Relaxed structures: Hf3Zn3N

In Hf3Zn3N, one Hf atom in 12 was replaced by Zr or Nb. All runs used one cell of 28 atoms, in which the atoms and the lattice relaxed.

Hf3Zn3N (Fd-3m), relaxed in r2SCAN:
{"group": "Fd-3m", "origin": 2, "cell": {"a": 11.942}, "sites": [["Hf", "48f", 0.0615, 0.375, 0.875], ["N", "16d", 0, 0, 0.5], ["Zn", "16c", 0, 0, 0], ["Zn", "32e", 0.0435, 0.0435, 0.2065]]}

Hf3Zn3N (Fd-3m), relaxed in PBEsol:
{"group": "Fd-3m", "origin": 2, "cell": {"a": 11.869}, "sites": [["Hf", "48f", 0.0617, 0.375, 0.875], ["N", "16d", 0, 0, 0.5], ["Zn", "16c", 0, 0, 0], ["Zn", "32e", 0.0435, 0.0435, 0.2065]]}

Hf3Zn3N (Fd-3m), relaxed in HSE06:
{"group": "Fd-3m", "origin": 2, "cell": {"a": 12.021}, "sites": [["Hf", "48f", 0.0599, 0.375, 0.875], ["N", "16d", 0, 0, 0.5], ["Zn", "16c", 0, 0, 0], ["Zn", "32e", 0.0429, 0.0429, 0.2071]]}

Hf3Zn3N (Fd-3m), relaxed in HISS:
{"group": "Fd-3m", "origin": 2, "cell": {"a": 11.986}, "sites": [["Hf", "48f", 0.0602, 0.375, 0.875], ["N", "16d", 0, 0, 0.5], ["Zn", "16c", 0, 0, 0], ["Zn", "32e", 0.0431, 0.0431, 0.2069]]}

Zr substituting for Hf in Hf3Zn3N (Fd-3m), 1 in 12, relaxed in r2SCAN:
{"group": "Imm2", "cell": {"a": 8.453, "b": 8.463, "c": 11.941}, "sites": [["Hf", "2a", 0, 0, 0.1868], ["Hf", "2a", 0, 0, 0.8124], ["Hf", "2b", 0, 0.5, 0.5642], ["Hf", "8e", 0.186, 0.186, 0.9997], ["Hf", "8e", 0.1869, 0.3135, 0.7501], ["N", "4c", 0.2499, 0, 0.1251], ["N", "4d", 0, 0.2473, 0.874], ["Zn", "4c", 0.1614, 0, 0.4184], ["Zn", "4c", 0.163, 0.5, 0.3318], ["Zn", "4c", 0.2497, 0, 0.6252], ["Zn", "4d", 0, 0.1634, 0.5815], ["Zn", "4d", 0, 0.2508, 0.3753], ["Zn", "4d", 0, 0.3368, 0.1689], ["Zr", "2b", 0, 0.5, 0.9374]]}

Zr substituting for Hf in Hf3Zn3N (Fd-3m), 1 in 12, relaxed in PBEsol:
{"group": "Imm2", "cell": {"a": 8.402, "b": 8.406, "c": 11.866}, "sites": [["Hf", "2a", 0, 0, 0.187], ["Hf", "2a", 0, 0, 0.8123], ["Hf", "2b", 0, 0.5, 0.5639], ["Hf", "8e", 0.1863, 0.1862, 0.9997], ["Hf", "8e", 0.1871, 0.3133, 0.7501], ["N", "4c", 0.2498, 0, 0.1251], ["N", "4d", 0, 0.2478, 0.8742], ["Zn", "4c", 0.1616, 0, 0.4185], ["Zn", "4c", 0.1631, 0.5, 0.3317], ["Zn", "4c", 0.2498, 0, 0.625], ["Zn", "4d", 0, 0.1634, 0.5816], ["Zn", "4d", 0, 0.2507, 0.3753], ["Zn", "4d", 0, 0.3369, 0.1688], ["Zr", "2b", 0, 0.5, 0.9374]]}

Zr substituting for Hf in Hf3Zn3N (Fd-3m), 1 in 12, relaxed in HSE06:
{"group": "Imm2", "cell": {"a": 8.508, "b": 8.513, "c": 12.016}, "sites": [["Hf", "2a", 0, 0, 0.1852], ["Hf", "2a", 0, 0, 0.8142], ["Hf", "2b", 0, 0.5, 0.5657], ["Hf", "8e", 0.1845, 0.1847, 0.9996], ["Hf", "8e", 0.1854, 0.3152, 0.7502], ["N", "4c", 0.25, 0.5, 0.6251], ["N", "4d", 0, 0.2477, 0.8742], ["Zn", "4c", 0.1629, 0, 0.4178], ["Zn", "4c", 0.1643, 0.5, 0.3323], ["Zn", "4c", 0.2499, 0, 0.625], ["Zn", "4d", 0, 0.1646, 0.5822], ["Zn", "4d", 0, 0.2508, 0.3753], ["Zn", "4d", 0, 0.3358, 0.1681], ["Zr", "2b", 0, 0.5, 0.9356]]}

Zr substituting for Hf in Hf3Zn3N (Fd-3m), 1 in 12, relaxed in HISS:
{"group": "Imm2", "cell": {"a": 8.483, "b": 8.49, "c": 11.983}, "sites": [["Hf", "2a", 0, 0, 0.1854], ["Hf", "2a", 0, 0, 0.814], ["Hf", "2b", 0, 0.5, 0.5655], ["Hf", "8e", 0.1848, 0.185, 0.9996], ["Hf", "8e", 0.1857, 0.3149, 0.7502], ["N", "4c", 0.2499, 0.5, 0.6251], ["N", "4d", 0, 0.2475, 0.8742], ["Zn", "4c", 0.1625, 0, 0.418], ["Zn", "4c", 0.1639, 0.5, 0.3321], ["Zn", "4c", 0.2498, 0, 0.625], ["Zn", "4d", 0, 0.1642, 0.5819], ["Zn", "4d", 0, 0.2508, 0.3753], ["Zn", "4d", 0, 0.3362, 0.1683], ["Zr", "2b", 0, 0.5, 0.9361]]}

Nb substituting for Hf in Hf3Zn3N (Fd-3m), 1 in 12, relaxed in r2SCAN:
{"group": "Imm2", "cell": {"a": 8.421, "b": 8.44, "c": 11.922}, "sites": [["Hf", "2a", 0, 0, 0.1851], ["Hf", "2a", 0, 0, 0.8149], ["Hf", "2b", 0, 0.5, 0.9365], ["Hf", "8e", 0.1841, 0.3129, 0.7485], ["Hf", "8e", 0.1895, 0.1853, 0.9996], ["N", "4c", 0.2486, 0, 0.1252], ["N", "4d", 0, 0.251, 0.8759], ["Nb", "2b", 0, 0.5, 0.5735], ["Zn", "4c", 0.162, 0.5, 0.3322], ["Zn", "4c", 0.1637, 0, 0.4173], ["Zn", "4c", 0.2492, 0, 0.6246], ["Zn", "4d", 0, 0.1633, 0.58], ["Zn", "4d", 0, 0.2512, 0.3755], ["Zn", "4d", 0, 0.3371, 0.1679]]}

Nb substituting for Hf in Hf3Zn3N (Fd-3m), 1 in 12, relaxed in PBEsol:
{"group": "Imm2", "cell": {"a": 8.368, "b": 8.388, "c": 11.85}, "sites": [["Hf", "2a", 0, 0, 0.1849], ["Hf", "2a", 0, 0, 0.8149], ["Hf", "2b", 0, 0.5, 0.9364], ["Hf", "8e", 0.1844, 0.3129, 0.7486], ["Hf", "8e", 0.1894, 0.1857, 0.9997], ["N", "4c", 0.2496, 0, 0.1248], ["N", "4d", 0, 0.2508, 0.8759], ["Nb", "2b", 0, 0.5, 0.5735], ["Zn", "4c", 0.1621, 0.5, 0.3322], ["Zn", "4c", 0.1636, 0, 0.4172], ["Zn", "4c", 0.2491, 0, 0.6247], ["Zn", "4d", 0, 0.1637, 0.5801], ["Zn", "4d", 0, 0.2513, 0.3756], ["Zn", "4d", 0, 0.3369, 0.1679]]}

Nb substituting for Hf in Hf3Zn3N (Fd-3m), 1 in 12, relaxed in HSE06:
{"group": "Imm2", "cell": {"a": 8.472, "b": 8.497, "c": 11.998}, "sites": [["Hf", "2a", 0, 0, 0.182], ["Hf", "2a", 0, 0, 0.8167], ["Hf", "2b", 0, 0.5, 0.9344], ["Hf", "8e", 0.1828, 0.3141, 0.7484], ["Hf", "8e", 0.1883, 0.184, 0.9998], ["N", "4c", 0.2487, 0, 0.125], ["N", "4d", 0, 0.251, 0.8757], ["Nb", "2b", 0, 0.5, 0.5775], ["Zn", "4c", 0.1629, 0.5, 0.3332], ["Zn", "4c", 0.1649, 0, 0.4166], ["Zn", "4c", 0.2486, 0, 0.6249], ["Zn", "4d", 0, 0.1654, 0.5803], ["Zn", "4d", 0, 0.2512, 0.3755], ["Zn", "4d", 0, 0.3361, 0.167]]}

Nb substituting for Hf in Hf3Zn3N (Fd-3m), 1 in 12, relaxed in HISS:
{"group": "Imm2", "cell": {"a": 8.448, "b": 8.473, "c": 11.959}, "sites": [["Hf", "2a", 0, 0, 0.1825], ["Hf", "2a", 0, 0, 0.8162], ["Hf", "2b", 0, 0.5, 0.9347], ["Hf", "8e", 0.183, 0.3137, 0.7483], ["Hf", "8e", 0.1887, 0.1842, 0.9997], ["N", "4c", 0.2482, 0, 0.1253], ["N", "4d", 0, 0.2511, 0.8757], ["Nb", "2b", 0, 0.5, 0.5769], ["Zn", "4c", 0.1625, 0.5, 0.3331], ["Zn", "4c", 0.1646, 0, 0.4169], ["Zn", "4c", 0.2487, 0, 0.6248], ["Zn", "4d", 0, 0.1648, 0.5802], ["Zn", "4d", 0, 0.2512, 0.3756], ["Zn", "4d", 0, 0.3366, 0.1672]]}
